Relaxed structures: IrNi3CuAl5

In IrNi3CuAl5, every Ir atom was replaced by Co, Ru or Rh. Each began in the structure of IrNi3CuAl5, and the atoms and the lattice relaxed within its symmetry.

RuNi3CuAl5 (P4mm), relaxed in PBEsol (VASP):
{"group": "P4mm", "cell": {"a": 2.946, "c": 14.173}, "sites": [["Al", "1b", 0.5, 0.5, 0.1039], ["Al", "1b", 0.5, 0.5, 0.3055], ["Al", "1b", 0.5, 0.5, 0.5026], ["Al", "1b", 0.5, 0.5, 0.6968], ["Al", "1b", 0.5, 0.5, 0.8912], ["Cu", "1a", 0, 0, 0.9972], ["Ni", "1a", 0, 0, 0.4069], ["Ni", "1a", 0, 0, 0.5983], ["Ni", "1a", 0, 0, 0.7941], ["Ru", "1a", 0, 0, 0.2036]]}

RhNi3CuAl5 (P4mm), relaxed in PBEsol (VASP):
{"group": "P4mm", "cell": {"a": 2.903, "c": 14.553}, "sites": [["Al", "1b", 0.5, 0.5, 0.0993], ["Al", "1b", 0.5, 0.5, 0.31], ["Al", "1b", 0.5, 0.5, 0.5036], ["Al", "1b", 0.5, 0.5, 0.6972], ["Al", "1b", 0.5, 0.5, 0.89], ["Cu", "1a", 0, 0, 0.9942], ["Ni", "1a", 0, 0, 0.4064], ["Ni", "1a", 0, 0, 0.601], ["Ni", "1a", 0, 0, 0.795], ["Rh", "1a", 0, 0, 0.2032]]}
